Relaxed structures: CeB6

Films of CeB6 with (111) faces were cut to different thicknesses. Each has the bulk's composition, and bare surfaces. The in-plane lattice was held at the bulk's, and all atoms relaxed.

The (111) surface of CeB6 (Pm-3m), 4.7 Å film, spin-polarized, relaxed in PBEsol:
14
Lattice="5.7844 0 0 -2.8922 5.0094 0 0 0 16.2986" pbc="T T F"
B 0 2.403 6.584
B -0.811 3.808 6.584
B 0.811 3.808 6.584
Ce 2.892 1.67 7.07
B 0 1.01 7.413
B -2.017 4.504 7.413
B 2.017 4.504 7.413
B 0.875 0.505 8.885
B 4.909 0.505 8.885
B 2.892 3.999 8.885
Ce 0 3.34 9.229
B 2.081 1.201 9.715
B 3.703 1.201 9.715
B 2.892 2.607 9.715

The (111) surface of CeB6 (Pm-3m), 7.1 Å film, spin-polarized, relaxed in PBEsol:
21
Lattice="5.7844 0 0 -2.8922 5.0094 0 0 0 18.6601" pbc="T T F"
B 0 2.408 6.582
B -0.807 3.805 6.582
B 0.807 3.805 6.582
Ce 2.892 1.67 7.197
B 0 1.003 7.375
B -2.023 4.508 7.375
B 2.023 4.508 7.375
B 0.881 0.509 8.831
B 4.903 0.509 8.831
B 2.892 3.992 8.831
Ce 0 3.34 9.33
B 2.011 1.161 9.829
B 3.773 1.161 9.829
B 2.892 2.687 9.829
B 2.892 0.666 11.285
B 2.023 2.172 11.285
B 3.761 2.172 11.285
Ce 0 0 11.463
B -0.807 2.874 12.078
B 0.807 2.874 12.078
B 0 4.271 12.078
